Relaxed structures: LaScPt2Ge2

In LaScPt2Ge2, every Sc atom was replaced by Ti, Zr or Hf. Each began in the structure of LaScPt2Ge2, and the atoms and the lattice relaxed within its symmetry.

LaScPt2Ge2 (P-3m1), relaxed in rev-vdW-DF2 (VASP):
{"group": "P-3m1", "cell": {"a": 4.399, "c": 7.102}, "sites": [["Ge", "2d", "1/3", "2/3", 0.7129], ["La", "1a", 0, 0, 0], ["Pt", "2d", "1/3", "2/3", 0.3092], ["Sc", "1b", 0, 0, 0.5]]}

LaScPt2Ge2 (P-3m1), relaxed in MS-B86bl (VASP):
{"group": "P-3m1", "cell": {"a": 4.378, "c": 7.117}, "sites": [["Ge", "2d", "1/3", "2/3", 0.711], ["La", "1a", 0, 0, 0], ["Pt", "2d", "1/3", "2/3", 0.3086], ["Sc", "1b", 0, 0, 0.5]]}

LaScPt2Ge2 (P-3m1), relaxed in HSE06 (our DFT code):
{"group": "P-3m1", "cell": {"a": 4.378, "c": 7.158}, "sites": [["Ge", "2d", "1/3", "2/3", 0.7058], ["La", "1a", 0, 0, 0], ["Pt", "2d", "1/3", "2/3", 0.3096], ["Sc", "1b", 0, 0, 0.5]]}

LaTiPt2Ge2 (P-3m1), relaxed in PBEsol (our DFT code):
{"group": "P-3m1", "cell": {"a": 4.309, "c": 6.972}, "sites": [["Ge", "2d", "1/3", "2/3", 0.7097], ["La", "1a", 0, 0, 0], ["Pt", "2d", "1/3", "2/3", 0.3211], ["Ti", "1b", 0, 0, 0.5]]}

LaTiPt2Ge2 (P-3m1), relaxed in rev-vdW-DF2 (VASP):
{"group": "P-3m1", "cell": {"a": 4.348, "c": 7.011}, "sites": [["Ge", "2d", "1/3", "2/3", 0.7128], ["La", "1a", 0, 0, 0], ["Pt", "2d", "1/3", "2/3", 0.3213], ["Ti", "1b", 0, 0, 0.5]]}

LaTiPt2Ge2 (P-3m1), relaxed in MS-B86bl (VASP):
{"group": "P-3m1", "cell": {"a": 4.317, "c": 7.073}, "sites": [["Ge", "2d", "1/3", "2/3", 0.7003], ["La", "1a", 0, 0, 0], ["Pt", "2d", "1/3", "2/3", 0.3188], ["Ti", "1b", 0, 0, 0.5]]}

LaTiPt2Ge2 (P-3m1), relaxed in HSE06 (our DFT code):
{"group": "P-3m1", "cell": {"a": 4.31, "c": 7.104}, "sites": [["Ge", "2d", "1/3", "2/3", 0.7088], ["La", "1a", 0, 0, 0], ["Pt", "2d", "1/3", "2/3", 0.3243], ["Ti", "1b", 0, 0, 0.5]]}

LaZrPt2Ge2 (P-3m1), unstable to distortion according to a learned potential, relaxed in PBEsol (our DFT code):
{"group": "P-3m1", "cell": {"a": 4.363, "c": 7.145}, "sites": [["Ge", "2d", "1/3", "2/3", 0.7162], ["La", "1a", 0, 0, 0], ["Pt", "2d", "1/3", "2/3", 0.3098], ["Zr", "1b", 0, 0, 0.5]]}

LaZrPt2Ge2 (P-3m1), unstable to distortion according to a learned potential, relaxed in rev-vdW-DF2 (VASP):
{"group": "P-3m1", "cell": {"a": 4.402, "c": 7.189}, "sites": [["Ge", "2d", "1/3", "2/3", 0.7199], ["La", "1a", 0, 0, 0], ["Pt", "2d", "1/3", "2/3", 0.3104], ["Zr", "1b", 0, 0, 0.5]]}

LaZrPt2Ge2 (P-3m1), unstable to distortion according to a learned potential, relaxed in MS-B86bl (VASP):
{"group": "P-3m1", "cell": {"a": 4.368, "c": 7.242}, "sites": [["Ge", "2d", "1/3", "2/3", 0.7145], ["La", "1a", 0, 0, 0], ["Pt", "2d", "1/3", "2/3", 0.3099], ["Zr", "1b", 0, 0, 0.5]]}

LaZrPt2Ge2 (P-3m1), unstable to distortion according to a learned potential, relaxed in HSE06 (our DFT code):
{"group": "P-3m1", "cell": {"a": 4.373, "c": 7.258}, "sites": [["Ge", "2d", "1/3", "2/3", 0.7143], ["La", "1a", 0, 0, 0], ["Pt", "2d", "1/3", "2/3", 0.3112], ["Zr", "1b", 0, 0, 0.5]]}

LaHfPt2Ge2 (P-3m1), unstable to distortion according to a learned potential, relaxed in rev-vdW-DF2 (VASP):
{"group": "P-3m1", "cell": {"a": 4.387, "c": 7.176}, "sites": [["Ge", "2d", "1/3", "2/3", 0.725], ["Hf", "1b", 0, 0, 0.5], ["La", "1a", 0, 0, 0], ["Pt", "2d", "1/3", "2/3", 0.3172]]}

LaHfPt2Ge2 (P-3m1), unstable to distortion according to a learned potential, relaxed in r2SCAN (our DFT code):
{"group": "P-3m1", "cell": {"a": 4.358, "c": 7.304}, "sites": [["Ge", "2d", "1/3", "2/3", 0.7207], ["Hf", "1b", 0, 0, 0.5], ["La", "1a", 0, 0, 0], ["Pt", "2d", "1/3", "2/3", 0.317]]}

LaHfPt2Ge2 (P-3m1), unstable to distortion according to a learned potential, relaxed in MS-B86bl (VASP):
{"group": "P-3m1", "cell": {"a": 4.353, "c": 7.24}, "sites": [["Ge", "2d", "1/3", "2/3", 0.7186], ["Hf", "1b", 0, 0, 0.5], ["La", "1a", 0, 0, 0], ["Pt", "2d", "1/3", "2/3", 0.3174]]}

LaHfPt2Ge2 (P-3m1), unstable to distortion according to a learned potential, relaxed in HSE06 (our DFT code):
{"group": "P-3m1", "cell": {"a": 4.364, "c": 7.251}, "sites": [["Ge", "2d", "1/3", "2/3", 0.7199], ["Hf", "1b", 0, 0, 0.5], ["La", "1a", 0, 0, 0], ["Pt", "2d", "1/3", "2/3", 0.317]]}

LaTiPt2Ge2 (P-3m1), held on the lattice of LaScPt2Ge2, relaxed in PBEsol (our DFT code):
{"group": "P-3m1", "cell": {"a": 4.361, "c": 7.055}, "sites": [["Ge", "2d", "1/3", "2/3", 0.7068], ["La", "1a", 0, 0, 0], ["Pt", "2d", "1/3", "2/3", 0.3227], ["Ti", "1b", 0, 0, 0.5]]}

LaTiPt2Ge2 (P-3m1), held on the lattice of LaScPt2Ge2, relaxed in rev-vdW-DF2 (VASP):
{"group": "P-3m1", "cell": {"a": 4.4, "c": 7.102}, "sites": [["Ge", "2d", "1/3", "2/3", 0.71], ["La", "1a", 0, 0, 0], ["Pt", "2d", "1/3", "2/3", 0.3228], ["Ti", "1b", 0, 0, 0.5]]}

LaTiPt2Ge2 (P-3m1), held on the lattice of LaScPt2Ge2, relaxed in r2SCAN (our DFT code):
{"group": "P-3m1", "cell": {"a": 4.381, "c": 7.18}, "sites": [["Ge", "2d", "1/3", "2/3", 0.7047], ["La", "1a", 0, 0, 0], ["Pt", "2d", "1/3", "2/3", 0.3236], ["Ti", "1b", 0, 0, 0.5]]}

LaTiPt2Ge2 (P-3m1), held on the lattice of LaScPt2Ge2, relaxed in MS-B86bl (VASP):
{"group": "P-3m1", "cell": {"a": 4.378, "c": 7.116}, "sites": [["Ge", "2d", "1/3", "2/3", 0.7105], ["La", "1a", 0, 0, 0], ["Pt", "2d", "1/3", "2/3", 0.3258], ["Ti", "1b", 0, 0, 0.5]]}

LaTiPt2Ge2 (P-3m1), held on the lattice of LaScPt2Ge2, relaxed in HSE06 (our DFT code):
{"group": "P-3m1", "cell": {"a": 4.378, "c": 7.157}, "sites": [["Ge", "2d", "1/3", "2/3", 0.7059], ["La", "1a", 0, 0, 0], ["Pt", "2d", "1/3", "2/3", 0.3257], ["Ti", "1b", 0, 0, 0.5]]}
